Monoclinic PbPdSe2O6 from first principles

PbPdSe2O6 was derived from BaPdSe2O6 (C2/c) by replacing Ba by Pb.

How was it computed?
VASP relaxed the cell in HSE06, with PBE PAW potentials (O, Se, Pd, Pb_d), a 520 eV cutoff, Gaussian smearing of 0.02 eV, 25% exact exchange screened at 0.2 1/Å, and energies, forces and stresses corrected to twice the k-points along each axis by r2SCAN's change. A copy was also relaxed with r2SCAN (VASP).

Computing times, on virtual CPUs of a shared Intel Xeon server
Method | k-points | One run
HSE06 (VASP) | 3×3×1 | 5.6 min on 12 CPUs
r2SCAN (VASP) | 5×5×2 | 6.7 min on 2 CPUs
DD-RSH-CAM (VASP) | 3×3×1 | 5.8 min on 12 CPUs
One run is the wall time to compute the 20-atom cell from scratch, at fixed geometry with those k-points, plus any analysis of its bands, orbitals and charges, which differs between methods. One run of DD-RSH-CAM (VASP) leaves out the run for its permittivity. Semilocal runs correct the energies, forces and stresses of HSE06 (VASP) for a coarse k-mesh, and a single run's time leaves them out.

Spin-orbit coupling is left out of the properties listed below, though the crystal holds Pb. The HSE06 k-mesh is coarse, which can put its gap about 0.05 eV off.

What does the calculation predict?
Property | Method and value
Band gap (eV) | HSE06 gives 3.06, r2SCAN gives 1.67
Formation energy (eV/atom) | HSE06 gives −0.881, r2SCAN gives −0.945
Volume per atom (Å³) | HSE06 gives 16.45, r2SCAN gives 16.14

In HSE06 the gap is indirect; the valence edge is mainly Pd d and O p. The hybrid DD-RSH-CAM in the program VASP disagrees on the band gap, giving 4.54 eV. mBJ in the program VASP has no result, as it failed a test of convergence. LMBJ in the program VASP has no result, as it failed a test of convergence.

What is known of its stability?
At 0 K, the machine-learned potential SevenNet-l3i5 finds no imaginary vibration in a supercell of 80 atoms.

Where are the atoms?
The crystal is monoclinic (C2/c). Its primitive cell in POSCAR format:
PbPdSe2O6
1.0
4.0948 -2.5931 -0.0444
4.0948 2.5931 -0.0444
-0.6092 0 15.4961
O Se Pd Pb
12 4 2 2
Direct
0.8281 0.252 0.6073
0.1719 0.748 0.3927
0.748 0.1719 0.8927
0.252 0.8281 0.1073
0.733 0.3294 0.419
0.267 0.6706 0.581
0.6706 0.267 0.081
0.3294 0.733 0.919
0.7571 0.6232 0.1994
0.2429 0.3768 0.8006
0.3768 0.2429 0.3006
0.6232 0.7571 0.6994
0.6405 0.6348 0.0961
0.3595 0.3652 0.9039
0.3652 0.3595 0.4039
0.6348 0.6405 0.5961
0 0 0
0 0 0.5
0.9415 0.0585 0.25
0.0585 0.9415 0.75